Relaxed structures: MoReS4

Sheets with different numbers of (001) layers were taken from layered MoReS4, stacked as in the bulk. Indices refer to the conventional cell of the ordered crystal (Pm). On the hexagonal axes of the simpler crystal in which Mo and Re aren't told apart, (001) is of the type {0001}. Each sheet stands free in vacuum, and its atoms and in-plane lattice relaxed.

A sheet of MoReS4 (Pm), 1 layer, relaxed in PBE+D3(BJ):
6
Lattice="5.4932 0 0 0 3.1003 0 0 0 16.2754" pbc="T T F"
S 3.659 0 6.485
S 0.926 1.55 6.631
Re 5.362 0 8.138
Mo 2.862 1.55 8.138
S 0.926 1.55 9.644
S 3.659 0 9.79

A sheet of MoReS4 (Pm), 2 layers, relaxed in PBE+D3(BJ):
12
Lattice="5.4729 0 0 0 3.1091 0 0 0 22.288" pbc="T T F"
S 3.64 0 6.488
S 0.913 1.555 6.619
Re 5.35 0 8.127
Mo 2.836 1.555 8.135
S 0.908 1.555 9.645
S 3.647 0 9.775
S 1.838 0 12.511
S 4.584 1.555 12.644
Re 3.544 0 14.156
Mo 1.036 1.555 14.159
S 4.581 1.555 15.666
S 1.837 0 15.804

A sheet of MoReS4 (Pm), 3 layers, relaxed in PBE+D3(BJ):
18
Lattice="5.4689 0 0 0 3.11 0 0 0 28.3005" pbc="T T F"
S 3.638 0 6.484
S 0.914 1.555 6.619
Re 5.345 0 8.127
Mo 2.837 1.555 8.133
S 0.909 1.555 9.642
S 3.644 0 9.776
S 1.83 0 12.518
S 4.571 1.555 12.631
Re 3.549 0 14.145
Mo 1.013 1.555 14.158
S 4.563 1.555 15.669
S 1.834 0 15.786
S 0.023 0 18.522
S 2.767 1.555 18.658
Re 1.725 0 20.169
Mo 4.692 1.555 20.172
S 2.765 1.555 21.678
S 0.021 0 21.819
